Relaxed structures: KYSn2O6

Hydrostatic pressure was applied to KYSn2O6. The atoms and the lattice relaxed at each pressure.

KYSn2O6 (Amm2), unstable to distortion according to a learned potential, relaxed in LDA (CP2K):
{"group": "Amm2", "cell": {"a": 7.993, "b": 5.587, "c": 5.678}, "sites": [["K", "2b", 0.5, 0, 0.0004], ["O", "2a", 0, 0, 0.5399], ["O", "2b", 0.5, 0, 0.504], ["O", "8f", 0.2116, 0.242, 0.7665], ["Sn", "4c", 0.2526, 0, 0.5019], ["Y", "2a", 0, 0, 0.9436]]}

KYSn2O6 (Amm2), at 2.5 GPa, relaxed in r2SCAN (VASP):
{"group": "Amm2", "cell": {"a": 8.061, "b": 5.645, "c": 5.729}, "sites": [["K", "2b", 0.5, 0, 0.004], ["O", "2a", 0, 0, 0.5362], ["O", "2b", 0.5, 0, 0.5054], ["O", "8f", 0.2138, 0.2429, 0.7656], ["Sn", "4c", 0.2524, 0, 0.5035], ["Y", "2a", 0, 0, 0.9427]]}

KYSn2O6 (Amm2), at 2.5 GPa, relaxed in PBEsol (GPAW):
{"group": "Amm2", "cell": {"a": 8.05, "b": 5.623, "c": 5.719}, "sites": [["K", "2b", 0.5, 0, 0.0024], ["O", "2a", 0, 0, 0.5378], ["O", "2b", 0.5, 0, 0.5047], ["O", "8f", 0.2118, 0.2417, 0.7667], ["Sn", "4c", 0.2522, 0, 0.5031], ["Y", "2a", 0, 0, 0.9401]]}

KYSn2O6 (Amm2), at 2.5 GPa, relaxed in LDA (CP2K):
{"group": "Amm2", "cell": {"a": 7.956, "b": 5.557, "c": 5.639}, "sites": [["K", "2b", 0.5, 0, 0.0015], ["O", "2a", 0, 0, 0.5391], ["O", "2b", 0.5, 0, 0.5047], ["O", "8f", 0.2117, 0.2431, 0.7652], ["Sn", "4c", 0.2528, 0, 0.5021], ["Y", "2a", 0, 0, 0.9477]]}

KYSn2O6 (Amm2), at 5 GPa, relaxed in r2SCAN (VASP):
{"group": "Amm2", "cell": {"a": 8.027, "b": 5.618, "c": 5.693}, "sites": [["K", "2b", 0.5, 0, 0.0045], ["O", "2a", 0, 0, 0.5355], ["O", "2b", 0.5, 0, 0.5058], ["O", "8f", 0.2137, 0.2437, 0.7645], ["Sn", "4c", 0.2525, 0, 0.5036], ["Y", "2a", 0, 0, 0.9467]]}

KYSn2O6 (Amm2), at 5 GPa, relaxed in PBEsol (GPAW):
{"group": "Amm2", "cell": {"a": 8.014, "b": 5.594, "c": 5.681}, "sites": [["K", "2b", 0.5, 0, 0.0031], ["O", "2a", 0, 0, 0.5371], ["O", "2b", 0.5, 0, 0.5052], ["O", "8f", 0.2117, 0.2427, 0.7655], ["Sn", "4c", 0.2524, 0, 0.5032], ["Y", "2a", 0, 0, 0.9441]]}

KYSn2O6 (Amm2), at 5 GPa, relaxed in LDA (CP2K):
{"group": "Amm2", "cell": {"a": 7.921, "b": 5.53, "c": 5.602}, "sites": [["K", "2b", 0.5, 0, 0.0025], ["O", "2a", 0, 0, 0.5383], ["O", "2b", 0.5, 0, 0.5058], ["O", "8f", 0.2117, 0.2442, 0.7637], ["Sn", "4c", 0.253, 0, 0.5024], ["Y", "2a", 0, 0, 0.9517]]}

KYSn2O6 (Amm2), at 7.5 GPa, relaxed in r2SCAN (VASP):
{"group": "Amm2", "cell": {"a": 7.994, "b": 5.594, "c": 5.66}, "sites": [["K", "2b", 0.5, 0, 0.0049], ["O", "2a", 0, 0, 0.5347], ["O", "2b", 0.5, 0, 0.5063], ["O", "8f", 0.2136, 0.2445, 0.7635], ["Sn", "4c", 0.2526, 0, 0.5037], ["Y", "2a", 0, 0, 0.9507]]}

KYSn2O6 (Amm2), at 7.5 GPa, relaxed in PBEsol (GPAW):
{"group": "Amm2", "cell": {"a": 7.981, "b": 5.568, "c": 5.646}, "sites": [["K", "2b", 0.5, 0, 0.0036], ["O", "2a", 0, 0, 0.5364], ["O", "2b", 0.5, 0, 0.5058], ["O", "8f", 0.2116, 0.2436, 0.7643], ["Sn", "4c", 0.2525, 0, 0.5033], ["Y", "2a", 0, 0, 0.948]]}

KYSn2O6 (Amm2), at 7.5 GPa, relaxed in LDA (CP2K):
{"group": "Amm2", "cell": {"a": 7.888, "b": 5.504, "c": 5.569}, "sites": [["K", "2b", 0.5, 0, 0.0033], ["O", "2a", 0, 0, 0.5374], ["O", "2b", 0.5, 0, 0.5068], ["O", "8f", 0.2117, 0.2453, 0.7624], ["Sn", "4c", 0.2531, 0, 0.5026], ["Y", "2a", 0, 0, 0.9553]]}
